Relaxed structures: SnGe7

In SnGe7, every Sn atom was replaced by Si or Pb. Each began in the structure of SnGe7, and the atoms and the lattice relaxed within its symmetry.

SiGe7 (I-42m), relaxed in PBE (GPAW):
{"group": "I-42m", "cell": {"a": 5.726, "c": 11.452}, "sites": [["Ge", "2a", 0, 0, 0], ["Ge", "4d", 0, 0.5, 0.25], ["Ge", "8i", 0.2456, 0.2456, 0.3765], ["Si", "2b", 0, 0, 0.5]]}
